Ir4Pt2NiPdSi8 (Cm)

This crystal was modelled from Ir2PtPdSi4 (Pm; itself made from PtSi by substitution) by replacing 50% of the Pd by Ni in an ordered pattern.

How was it computed?
PBEsol: plane-wave DFT (VASP), gave the structure
PET-OMat-S: machine-learned potential, relaxed for itself

Computing times, on virtual CPUs of a shared server
Method | k-points | Work | Runs | Total CPU time
PBEsol (VASP) | 6×6×6 | 3 cells of 16 atoms, relaxed | 33 | 10 h
r2SCAN (VASP) | 6×6×6 | 3 cells of 16 atoms, fixed geometry | 12 | 4 h
PET-OMat-S | n/a | 3 cells of 16 atoms, relaxed, some with phonons and elastic constants | 190 | 1.9 min
This crystal was computed as one of a series. A total includes any relaxation, mostly from another method's geometry, and further runs for band edges, spin states, other properties or references, whose cells and meshes can differ.

The density of states is a broadened average over interpolated bands, and can be 20% or more from the value at the Fermi level itself. The properties listed below are for a state with no moment on Ni.

Where are the atoms?
data_Ir4Pt2NiPdSi8
_symmetry_space_group_name_H-M 'Cm'
_symmetry_Int_Tables_number 8
_cell_length_a 10.809
_cell_length_b 6.981
_cell_length_c 8.071
_cell_angle_alpha 90
_cell_angle_beta 132.03
_cell_angle_gamma 90
loop_
_atom_site_label
_atom_site_fract_x
_atom_site_fract_y
_atom_site_fract_z
Si1 0.3907 0 0.0905
Si2 0.8747 0 0.0796
Si3 0.1247 0.2534 0.9242
Si4 0.3093 0 0.427
Si5 0.7903 0 0.406
Si6 0.1968 0.2505 0.5732
Ni1 0.601 0 0.702
Pd1 0.0957 0 0.6935
Ir1 0.4005 0.2459 0.3052
Ir2 0.097 0.2392 0.1971
Pt1 0.8944 0 0.7972
Pt2 0.4057 0 0.8049

What does the calculation predict?
Formation energy (eV/atom): PBEsol gives −0.741, PET-OMat-S gives −0.662
Volume per atom (Å³): PBEsol gives 14.14, PET-OMat-S gives 14.52
Bulk modulus (GPa): PET-OMat-S gives 188
Density of states within 0.4 eV of E_F (states/eV per atom): PBEsol gives 0.22

It has no band gap in PBEsol.

What is known of its stability?
At 0 K, PET-OMat-S finds no imaginary vibration in a supercell of 64 atoms.